Relaxed structures: CdZn3O4

A uniaxial stress strained CdZn3O4 along [001]. Positive strain is tensile. Indices refer to the conventional cell of the ordered crystal (P-4m2). The atoms and the rest of the lattice relaxed, so that the only stress is the imposed one.

CdZn3O4 (P-4m2), relaxed in HSE06 (our DFT code):
{"group": "P-4m2", "cell": {"a": 3.305, "c": 9.454}, "sites": [["Cd", "1d", 0, 0, 0.5], ["O", "2g", 0, 0.5, 0.1165], ["O", "2g", 0, 0.5, 0.6501], ["Zn", "1a", 0, 0, 0], ["Zn", "2f", 0.5, 0.5, 0.233]]}

CdZn3O4 (P-4m2), relaxed in optB86b-vdW (VASP):
{"group": "P-4m2", "cell": {"a": 3.312, "c": 9.531}, "sites": [["Cd", "1d", 0, 0, 0.5], ["O", "2g", 0, 0.5, 0.1161], ["O", "2g", 0, 0.5, 0.652], ["Zn", "1a", 0, 0, 0], ["Zn", "2f", 0.5, 0.5, 0.2324]]}

CdZn3O4 (P-4m2), -1% uniaxial strain along [001], relaxed in HSE06 (our DFT code):
{"group": "P-4m2", "cell": {"a": 3.32, "c": 9.358}, "sites": [["Cd", "1d", 0, 0, 0.5], ["O", "2g", 0, 0.5, 0.1164], ["O", "2g", 0, 0.5, 0.6505], ["Zn", "1a", 0, 0, 0], ["Zn", "2f", 0.5, 0.5, 0.2327]]}

CdZn3O4 (P-4m2), -1% uniaxial strain along [001], relaxed in PBEsol (our DFT code):
{"group": "P-4m2", "cell": {"a": 3.298, "c": 9.349}, "sites": [["Cd", "1d", 0, 0, 0.5], ["O", "2g", 0, 0.5, 0.1161], ["O", "2g", 0, 0.5, 0.6518], ["Zn", "1a", 0, 0, 0], ["Zn", "2f", 0.5, 0.5, 0.2324]]}

CdZn3O4 (P-4m2), -1% uniaxial strain along [001], relaxed in r2SCAN (our DFT code):
{"group": "P-4m2", "cell": {"a": 3.305, "c": 9.359}, "sites": [["Cd", "1d", 0, 0, 0.5], ["O", "2g", 0, 0.5, 0.1159], ["O", "2g", 0, 0.5, 0.6523], ["Zn", "1a", 0, 0, 0], ["Zn", "2f", 0.5, 0.5, 0.2318]]}

CdZn3O4 (P-4m2), -1% uniaxial strain along [001], relaxed in optB86b-vdW (VASP):
{"group": "P-4m2", "cell": {"a": 3.327, "c": 9.434}, "sites": [["Cd", "1d", 0, 0, 0.5], ["O", "2g", 0, 0.5, 0.116], ["O", "2g", 0, 0.5, 0.6523], ["Zn", "1a", 0, 0, 0], ["Zn", "2f", 0.5, 0.5, 0.2322]]}

CdZn3O4 (P-4m2), -0.5% uniaxial strain along [001], relaxed in HSE06 (our DFT code):
{"group": "P-4m2", "cell": {"a": 3.312, "c": 9.406}, "sites": [["Cd", "1d", 0, 0, 0.5], ["O", "2g", 0, 0.5, 0.1164], ["O", "2g", 0, 0.5, 0.6503], ["Zn", "1a", 0, 0, 0], ["Zn", "2f", 0.5, 0.5, 0.2329]]}

CdZn3O4 (P-4m2), -0.5% uniaxial strain along [001], relaxed in PBEsol (our DFT code):
{"group": "P-4m2", "cell": {"a": 3.29, "c": 9.397}, "sites": [["Cd", "1d", 0, 0, 0.5], ["O", "2g", 0, 0.5, 0.1162], ["O", "2g", 0, 0.5, 0.6516], ["Zn", "1a", 0, 0, 0], ["Zn", "2f", 0.5, 0.5, 0.2326]]}

CdZn3O4 (P-4m2), -0.5% uniaxial strain along [001], relaxed in r2SCAN (our DFT code):
{"group": "P-4m2", "cell": {"a": 3.297, "c": 9.406}, "sites": [["Cd", "1d", 0, 0, 0.5], ["O", "2g", 0, 0.5, 0.1159], ["O", "2g", 0, 0.5, 0.6521], ["Zn", "1a", 0, 0, 0], ["Zn", "2f", 0.5, 0.5, 0.232]]}

CdZn3O4 (P-4m2), -0.5% uniaxial strain along [001], relaxed in optB86b-vdW (VASP):
{"group": "P-4m2", "cell": {"a": 3.32, "c": 9.482}, "sites": [["Cd", "1d", 0, 0, 0.5], ["O", "2g", 0, 0.5, 0.1161], ["O", "2g", 0, 0.5, 0.6521], ["Zn", "1a", 0, 0, 0], ["Zn", "2f", 0.5, 0.5, 0.2323]]}

CdZn3O4 (P-4m2), +0.5% uniaxial strain along [001], relaxed in HSE06 (our DFT code):
{"group": "P-4m2", "cell": {"a": 3.298, "c": 9.5}, "sites": [["Cd", "1d", 0, 0, 0.5], ["O", "2g", 0, 0.5, 0.1166], ["O", "2g", 0, 0.5, 0.6499], ["Zn", "1a", 0, 0, 0], ["Zn", "2f", 0.5, 0.5, 0.2332]]}

CdZn3O4 (P-4m2), +0.5% uniaxial strain along [001], relaxed in PBEsol (our DFT code):
{"group": "P-4m2", "cell": {"a": 3.276, "c": 9.491}, "sites": [["Cd", "1d", 0, 0, 0.5], ["O", "2g", 0, 0.5, 0.1164], ["O", "2g", 0, 0.5, 0.6513], ["Zn", "1a", 0, 0, 0], ["Zn", "2f", 0.5, 0.5, 0.2329]]}

CdZn3O4 (P-4m2), +0.5% uniaxial strain along [001], relaxed in r2SCAN (our DFT code):
{"group": "P-4m2", "cell": {"a": 3.282, "c": 9.501}, "sites": [["Cd", "1d", 0, 0, 0.5], ["O", "2g", 0, 0.5, 0.1161], ["O", "2g", 0, 0.5, 0.6517], ["Zn", "1a", 0, 0, 0], ["Zn", "2f", 0.5, 0.5, 0.2323]]}

CdZn3O4 (P-4m2), +0.5% uniaxial strain along [001], relaxed in optB86b-vdW (VASP):
{"group": "P-4m2", "cell": {"a": 3.305, "c": 9.577}, "sites": [["Cd", "1d", 0, 0, 0.5], ["O", "2g", 0, 0.5, 0.1162], ["O", "2g", 0, 0.5, 0.6518], ["Zn", "1a", 0, 0, 0], ["Zn", "2f", 0.5, 0.5, 0.2326]]}

CdZn3O4 (P-4m2), +1% uniaxial strain along [001], relaxed in HSE06 (our DFT code):
{"group": "P-4m2", "cell": {"a": 3.291, "c": 9.548}, "sites": [["Cd", "1d", 0, 0, 0.5], ["O", "2g", 0, 0.5, 0.1167], ["O", "2g", 0, 0.5, 0.6497], ["Zn", "1a", 0, 0, 0], ["Zn", "2f", 0.5, 0.5, 0.2333]]}

CdZn3O4 (P-4m2), +1% uniaxial strain along [001], relaxed in PBEsol (our DFT code):
{"group": "P-4m2", "cell": {"a": 3.268, "c": 9.538}, "sites": [["Cd", "1d", 0, 0, 0.5], ["O", "2g", 0, 0.5, 0.1164], ["O", "2g", 0, 0.5, 0.6511], ["Zn", "1a", 0, 0, 0], ["Zn", "2f", 0.5, 0.5, 0.233]]}

CdZn3O4 (P-4m2), +1% uniaxial strain along [001], relaxed in r2SCAN (our DFT code):
{"group": "P-4m2", "cell": {"a": 3.275, "c": 9.548}, "sites": [["Cd", "1d", 0, 0, 0.5], ["O", "2g", 0, 0.5, 0.1162], ["O", "2g", 0, 0.5, 0.6515], ["Zn", "1a", 0, 0, 0], ["Zn", "2f", 0.5, 0.5, 0.2325]]}

CdZn3O4 (P-4m2), +1% uniaxial strain along [001], relaxed in optB86b-vdW (VASP):
{"group": "P-4m2", "cell": {"a": 3.297, "c": 9.625}, "sites": [["Cd", "1d", 0, 0, 0.5], ["O", "2g", 0, 0.5, 0.1163], ["O", "2g", 0, 0.5, 0.6516], ["Zn", "1a", 0, 0, 0], ["Zn", "2f", 0.5, 0.5, 0.2327]]}

CdZn3O4 (P-4m2), +1% uniaxial strain along [001], other dimensions held, relaxed in HSE06 (our DFT code):
{"group": "P-4m2", "cell": {"a": 3.305, "c": 9.548}, "sites": [["Cd", "1d", 0, 0, 0.5], ["O", "2g", 0, 0.5, 0.1167], ["O", "2g", 0, 0.5, 0.6497], ["Zn", "1a", 0, 0, 0], ["Zn", "2f", 0.5, 0.5, 0.2333]]}

CdZn3O4 (P-4m2), +1% uniaxial strain along [001], other dimensions held, relaxed in PBEsol (our DFT code):
{"group": "P-4m2", "cell": {"a": 3.283, "c": 9.538}, "sites": [["Cd", "1d", 0, 0, 0.5], ["O", "2g", 0, 0.5, 0.1164], ["O", "2g", 0, 0.5, 0.6511], ["Zn", "1a", 0, 0, 0], ["Zn", "2f", 0.5, 0.5, 0.233]]}

CdZn3O4 (P-4m2), +1% uniaxial strain along [001], other dimensions held, relaxed in r2SCAN (our DFT code):
{"group": "P-4m2", "cell": {"a": 3.29, "c": 9.548}, "sites": [["Cd", "1d", 0, 0, 0.5], ["O", "2g", 0, 0.5, 0.1162], ["O", "2g", 0, 0.5, 0.6516], ["Zn", "1a", 0, 0, 0], ["Zn", "2f", 0.5, 0.5, 0.2324]]}

CdZn3O4 (P-4m2), +1% uniaxial strain along [001], other dimensions held, relaxed in optB86b-vdW (VASP):
{"group": "P-4m2", "cell": {"a": 3.313, "c": 9.625}, "sites": [["Cd", "1d", 0, 0, 0.5], ["O", "2g", 0, 0.5, 0.1162], ["O", "2g", 0, 0.5, 0.6516], ["Zn", "1a", 0, 0, 0], ["Zn", "2f", 0.5, 0.5, 0.2327]]}
